Relaxed structures: Mo2S3Se

In a sheet of Mo2S3Se, every Mo atom was replaced by Nb, W or Re. Each began in the structure of Mo2S3Se, and the atoms and the in-plane lattice relaxed within its symmetry.

A sheet of Nb2S3Se, relaxed in PBEsol (Quantum ESPRESSO):
6
Lattice="5.772 0 0 0 3.3321 0 0 0 16.3351" pbc="T T F"
Se 0.965 1.666 6.541
S 3.844 0 6.692
Nb 5.729 0 8.261
Nb 2.931 1.666 8.252
S 0.972 1.666 9.746
S 3.837 0 9.818

A sheet of Nb2S3Se, held on the lattice of Mo2S3Se, relaxed in PBEsol (Quantum ESPRESSO):
6
Lattice="5.4844 0 0 0 3.1694 0 0 0 16.2905" pbc="T T F"
Se 0.918 1.585 6.413
S 3.658 0 6.646
Nb 0.014 0 8.229
Nb 2.729 1.585 8.229
S 3.662 0 9.817
S 0.902 1.585 9.825
